Trigonal InScO3 from first principles

This crystal was derived from InAlO3 (R-3c; itself made from LaAlO3 by substitution) by replacing Al by Sc.

We optimised the atoms and lattice with plane-wave PBE in VASP, keeping the symmetry. For comparison we relaxed it with the machine-learned potential MACE-MPA-0.

Computing times, on virtual CPUs of a shared server
Method | k-points | One run
PBE (VASP) | 6×6×6 | 3.2 min on 1 CPU
MACE-MPA-0 | n/a | under 1 s on 1 CPU
One run is the wall time to compute the 10-atom cell from scratch, at fixed geometry with those k-points, plus any analysis of its bands, orbitals and charges, which differs between methods.

A machine-learned potential finds that this structure, once disturbed, distorts and gains at least 64 meV per atom.

The crystal is trigonal (R-3c). Its primitive cell in JSON:
{"lattice_angstrom": [[2.7802, 1.6052, 4.7579], [-2.7802, 1.6052, 4.7579], [0.0, -3.2104, 4.7579]], "species": ["O", "O", "O", "O", "O", "O", "Sc", "Sc", "In", "In"], "fractional": [[0.8789, 0.25, 0.6211], [0.25, 0.6211, 0.8789], [0.6211, 0.8789, 0.25], [0.1211, 0.75, 0.3789], [0.3789, 0.1211, 0.75], [0.75, 0.3789, 0.1211], [0.0, 0.0, 0.0], [0.5, 0.5, 0.5], [0.25, 0.25, 0.25], [0.75, 0.75, 0.75]]}

Sc has 6 O at 2.12 Å; In has 3 O at 2.06 Å.

Property | PBE | MACE-MPA-0
Band gap (eV) | 1.87 | n/a
Formation energy (eV/atom) | −2.419 | −2.570
Volume per atom (Å³) | 12.74 | 12.75
Bulk modulus (GPa) | n/a | 137
Harmonic-mean electron mass (m_e) | 0.342 | n/a
Harmonic-mean hole mass (m_e) | 0.77 | n/a

In PBE the gap is direct; the valence edge is mainly O p.

At 0 K, MACE-MPA-0 finds it unstable, with imaginary vibration at the zone centre (down to 152i cm⁻¹).